Relaxed structures: Ba3Sn2BiO9

One point defect at a time was put into Ba3Sn2BiO9: Sn vacancy; Bi-on-Sn antisite; Ba vacancy (site 2 of 2). The perfect cell has 30 atoms. Its lattice was held, and the atoms relaxed.

Ba3Sn2BiO9 (P-3m1), relaxed in r2SCAN:
{"group": "P-3m1", "cell": {"a": 5.958, "c": 7.307}, "sites": [["Ba", "1a", 0, 0, 0], ["Ba", "2d", "1/3", "2/3", 0.6667], ["Bi", "1b", 0, 0, 0.5], ["O", "3e", 0, 0.5, 0], ["O", "6i", 0.1723, 0.3446, 0.3264], ["Sn", "2d", "1/3", "2/3", 0.1587]]}

Ba3Sn2BiO9 (P-3m1), relaxed in PBEsol:
{"group": "P-3m1", "cell": {"a": 5.942, "c": 7.287}, "sites": [["Ba", "1a", 0, 0, 0], ["Ba", "2d", "1/3", "2/3", 0.3331], ["Bi", "1b", 0, 0, 0.5], ["O", "3e", 0, 0.5, 0], ["O", "6i", 0.172, 0.3441, 0.6729], ["Sn", "2d", "1/3", "2/3", 0.841]]}

A neutral Sn vacancy in Ba3Sn2BiO9 (P-3m1), 30-atom cell, relaxed in r2SCAN:
29
Lattice="5.9582 0 0 -2.9791 5.16 0 0 0 14.6135" pbc="T T T"
Ba 0 0 0.005
Sn 2.979 1.72 1.135
O 1.501 0.866 2.283
O 4.457 0.866 2.283
O 2.979 3.427 2.283
Ba 0 3.44 2.641
Bi 0 0 3.55
O 0 1.664 4.738
O -1.538 4.328 4.738
O 1.538 4.328 4.738
Ba 2.979 1.72 5.103
Ba 0 0 7.084
O 2.979 0.099 7.445
O 1.575 2.531 7.445
O 4.383 2.531 7.445
Sn 2.979 1.72 8.629
Ba 0 3.44 9.468
O 1.498 0.865 9.852
O 4.46 0.865 9.852
O 2.979 3.43 9.852
Bi 0 0 11.021
O 0 1.727 12.246
Ba 2.979 1.72 12.234
O -1.484 4.297 12.246
O 1.484 4.297 12.246
Sn 0 3.44 13.457
O 2.979 0.017 14.551
O 1.505 2.571 14.551
O 4.454 2.571 14.551

A neutral Sn vacancy in Ba3Sn2BiO9 (P-3m1), 30-atom cell, relaxed in PBEsol:
29
Lattice="5.9424 0 0 -2.9712 5.1463 0 0 0 14.573" pbc="T T T"
Ba 0 0 0.009
Sn 2.971 1.715 1.139
O 1.495 0.863 2.29
O 4.448 0.863 2.29
O 2.971 3.42 2.29
Ba 0 3.431 2.668
Bi 0 0 3.565
O 0 1.673 4.752
O -1.523 4.31 4.752
O 1.523 4.31 4.752
Ba 2.971 1.715 5.104
Ba 0 0 7.063
O 2.971 0.087 7.394
O 1.561 2.53 7.394
O 4.382 2.53 7.394
Sn 2.971 1.715 8.579
Ba 0 3.431 9.396
O 1.496 0.864 9.804
O 4.447 0.864 9.804
O 2.971 3.419 9.804
Bi 0 0 10.984
O 0 1.718 12.221
Ba 2.971 1.715 12.197
O -1.483 4.287 12.221
O 1.483 4.287 12.221
Sn 0 3.431 13.419
O 2.971 0.023 14.511
O 1.505 2.562 14.511
O 4.437 2.562 14.511

A neutral Bi-on-Sn antisite in Ba3Sn2BiO9 (P-3m1), 30-atom cell, relaxed in r2SCAN:
30
Lattice="5.9582 0 0 -2.9791 5.16 0 0 0 14.6135" pbc="T T T"
O -1.488 2.581 0.012
O 1.488 2.581 0.012
O 0 5.158 0.012
Sn 2.979 1.72 1.14
O 1.548 0.894 2.359
O 4.41 0.894 2.359
Ba 0 3.44 2.366
O 2.979 3.372 2.359
Bi 0 0 3.574
Ba 2.979 1.72 4.833
O 0 1.735 4.875
O -1.477 4.293 4.875
O 1.477 4.293 4.875
Bi 0 3.44 6.133
O 2.979 0.043 7.333
O 1.527 2.558 7.333
O 4.431 2.558 7.333
Ba 0 0 7.368
Sn 2.979 1.72 8.534
O 1.537 0.888 9.687
O 4.421 0.888 9.687
O 2.979 3.385 9.687
Ba 0 3.44 9.819
Bi 0 0 10.992
Ba 2.979 1.72 12.196
O 0 1.79 12.267
O -1.429 4.265 12.267
O 1.429 4.265 12.267
Sn 0 3.44 13.463
Ba 0 0 14.575

A neutral Bi-on-Sn antisite in Ba3Sn2BiO9 (P-3m1), 30-atom cell, relaxed in PBEsol:
30
Lattice="5.9424 0 0 -2.9712 5.1463 0 0 0 14.573" pbc="T T T"
O -1.484 2.574 0.008
O 1.484 2.574 0.008
O 0 5.144 0.008
Sn 2.971 1.715 1.137
O 1.541 0.89 2.353
O 4.401 0.89 2.353
Ba 0 3.431 2.357
O 2.971 3.367 2.353
Bi 0 0 3.565
O 0 1.724 4.848
Ba 2.971 1.715 4.821
O -1.478 4.284 4.848
O 1.478 4.284 4.848
Bi 0 3.431 6.114
O 2.971 0.044 7.322
O 1.524 2.551 7.322
O 4.419 2.551 7.322
Ba 0 0 7.351
Sn 2.971 1.715 8.516
O 1.528 0.882 9.673
O 4.415 0.882 9.673
O 2.971 3.382 9.673
Ba 0 3.431 9.786
Bi 0 0 10.963
Ba 2.971 1.715 12.165
O 0 1.78 12.225
O -1.43 4.256 12.225
O 1.43 4.256 12.225
Sn 0 3.431 13.423
Ba 0 0 14.536

A neutral Ba vacancy (site 2 of 2) in Ba3Sn2BiO9 (P-3m1), 30-atom cell, relaxed in r2SCAN:
29
Lattice="5.9582 0 0 -2.9791 5.16 0 0 0 14.6135" pbc="T T T"
Ba 0 0 0.116
Sn 2.979 1.72 1.212
O 1.509 0.871 2.417
O 4.449 0.871 2.417
O 2.979 3.418 2.417
Bi 0 0 3.599
Ba 2.979 1.72 4.747
O 0 1.649 5.006
O -1.551 4.335 5.006
O 1.551 4.335 5.006
Sn 0 3.44 6.049
Ba 0 0 7.263
O -1.471 2.591 7.327
O 1.471 2.591 7.327
O 0 5.139 7.327
Sn 2.979 1.72 8.441
O 1.509 0.871 9.723
O 4.449 0.871 9.723
Ba 0 3.44 9.715
O 2.979 3.418 9.723
Bi 0 0 10.984
Ba 2.979 1.72 12.238
O 0 1.759 12.175
O -1.456 4.28 12.175
O 1.456 4.28 12.175
Sn 0 3.44 13.559
O 2.979 0.084 14.505
O 1.562 2.538 14.505
O 4.396 2.538 14.505

A neutral Ba vacancy (site 2 of 2) in Ba3Sn2BiO9 (P-3m1), 30-atom cell, relaxed in PBEsol:
29
Lattice="5.9424 0 0 -2.9712 5.1463 0 0 0 14.573" pbc="T T T"
Ba 0 0 0.109
Sn 2.971 1.715 1.203
O 1.508 0.871 2.411
O 4.435 0.871 2.411
O 2.971 3.405 2.411
Bi 0 0 3.594
Ba 2.971 1.715 4.74
O 0 1.633 5.009
O -1.557 4.33 5.009
O 1.557 4.33 5.009
Sn 0 3.431 6.037
Ba 0 0 7.249
O -1.463 2.586 7.309
O 1.463 2.586 7.309
O 0 5.12 7.309
Sn 2.971 1.715 8.42
O 1.508 0.871 9.695
O 4.434 0.871 9.695
Ba 0 3.431 9.688
O 2.971 3.405 9.695
Bi 0 0 10.952
O 0 1.764 12.139
O -1.444 4.264 12.139
O 1.444 4.264 12.139
Ba 2.971 1.715 12.199
Sn 0 3.431 13.51
O 2.971 0.095 14.45
O 1.568 2.526 14.45
O 4.375 2.526 14.45
